Crystal record: BaCd2AgZn (I4mm)

BaCd2AgZn was built from BaMg2AgZn (I4mm) by replacing Mg by Cd.

We optimised the atoms and lattice with plane-wave r2SCAN, keeping the symmetry. For comparison we relaxed it with the hybrid HSE06, PBEsol and r2SCAN+D3(BJ)+SOC.

Computing times, on virtual CPUs of a shared AMD EPYC server
Method | k-points | One run
r2SCAN | 8×8×8 | 66 s on 1 CPU
PBEsol | 8×8×8 | 37 s on 1 CPU
r2SCAN+D3(BJ)+SOC | 8×8×8 | 87 s on 2 CPUs
HSE06 | 7×7×7 | 80 s on 6 CPUs
One run is the wall time to compute the 5-atom cell from scratch, at fixed geometry with those k-points, plus any analysis of its bands, orbitals and charges, which differs between methods.

HSE06 tends to make a metal's bands too wide and its moments too large, so a GGA is often nearer to measurement. The density of states is a broadened average over interpolated bands, and can be 20% or more from the value at the Fermi level itself.

data_BaCd2AgZn
_symmetry_space_group_name_H-M 'I4mm'
_symmetry_Int_Tables_number 107
_cell_length_a 4.605
_cell_length_b 4.605
_cell_length_c 12.066
_cell_angle_alpha 90
_cell_angle_beta 90
_cell_angle_gamma 90
loop_
_atom_site_label
_atom_site_fract_x
_atom_site_fract_y
_atom_site_fract_z
Cd1 0 0.5 0.2553
Zn1 0 0 0.3872
Ag1 0 0 0.6107
Ba1 0 0 0.0016

Property | r2SCAN | HSE06 | PBEsol | r2SCAN+D3(BJ)+SOC
Formation energy (eV/atom) | −0.252 | −0.236 | −0.224 | −0.232
Volume per atom (Å³) | 25.58 | 26.45 | 24.52 | 24.91
Bulk modulus (GPa) | n/a | 38 | 48 | n/a
Density of states at E_F (states/eV per atom) | 0.63 | 0.56 | 0.64 | 0.62
Highest phonon at Γ (cm⁻¹) | 134 | 128 | 151 | n/a

It has no band gap in r2SCAN. It has none in HSE06 either.

At 0 K, r2SCAN finds no imaginary vibration at the zone centre.